Relaxed structures: NbO2

A uniaxial stress strained NbO2 along [110]. Positive strain is tensile. The atoms and the rest of the lattice relaxed, so that the only stress is the imposed one.

NbO2 (I41/amd), -1% uniaxial strain along [110], relaxed in r2SCAN (VASP):
{"group": "Fddd", "origin": 2, "cell": {"a": 5.618, "b": 5.713, "c": 8.809}, "sites": [["Nb", "8a", 0.125, 0.125, 0.125], ["O", "16g", 0.125, 0.125, 0.3694]]}

NbO2 (I41/amd), -1% uniaxial strain along [110], relaxed in PBEsol (VASP):
{"group": "Fddd", "origin": 2, "cell": {"a": 5.602, "b": 5.697, "c": 8.717}, "sites": [["Nb", "8a", 0.125, 0.125, 0.125], ["O", "16g", 0.125, 0.125, 0.3706]]}

NbO2 (I41/amd), -0.5% uniaxial strain along [110], relaxed in r2SCAN (VASP):
{"group": "Fddd", "origin": 2, "cell": {"a": 5.646, "b": 5.694, "c": 8.807}, "sites": [["Nb", "8a", 0.125, 0.125, 0.125], ["O", "16g", 0.125, 0.125, 0.3694]]}

NbO2 (I41/amd), -0.5% uniaxial strain along [110], relaxed in PBEsol (VASP):
{"group": "Fddd", "origin": 2, "cell": {"a": 5.63, "b": 5.677, "c": 8.715}, "sites": [["Nb", "8a", 0.125, 0.125, 0.125], ["O", "16g", 0.125, 0.125, 0.3706]]}

NbO2 (I41/amd), +0.5% uniaxial strain along [110], relaxed in r2SCAN (VASP):
{"group": "Fddd", "origin": 2, "cell": {"a": 5.656, "b": 5.703, "c": 8.802}, "sites": [["Nb", "8b", 0.125, 0.125, 0.625], ["O", "16g", 0.125, 0.125, 0.3806]]}

NbO2 (I41/amd), +0.5% uniaxial strain along [110], relaxed in PBEsol (VASP):
{"group": "Fddd", "origin": 2, "cell": {"a": 5.64, "b": 5.687, "c": 8.711}, "sites": [["Nb", "8b", 0.125, 0.125, 0.625], ["O", "16g", 0.125, 0.125, 0.3796]]}

NbO2 (I41/amd), +1% uniaxial strain along [110], relaxed in r2SCAN (VASP):
{"group": "Fddd", "origin": 2, "cell": {"a": 5.638, "b": 5.731, "c": 8.799}, "sites": [["Nb", "8b", 0.125, 0.125, 0.625], ["O", "16g", 0.125, 0.125, 0.3807]]}

NbO2 (I41/amd), +1% uniaxial strain along [110], relaxed in PBEsol (VASP):
{"group": "Fddd", "origin": 2, "cell": {"a": 5.621, "b": 5.715, "c": 8.709}, "sites": [["Nb", "8b", 0.125, 0.125, 0.625], ["O", "16g", 0.125, 0.125, 0.3796]]}

NbO2 (I41/amd), +1% uniaxial strain along [110], other dimensions held, relaxed in r2SCAN (VASP):
{"group": "Fddd", "origin": 2, "cell": {"a": 5.675, "b": 5.731, "c": 8.805}, "sites": [["Nb", "8b", 0.125, 0.125, 0.625], ["O", "16g", 0.125, 0.125, 0.381]]}

NbO2 (I41/amd), +1% uniaxial strain along [110], other dimensions held, relaxed in PBEsol (VASP):
{"group": "Fddd", "origin": 2, "cell": {"a": 5.658, "b": 5.715, "c": 8.713}, "sites": [["Nb", "8b", 0.125, 0.125, 0.625], ["O", "16g", 0.125, 0.125, 0.3798]]}
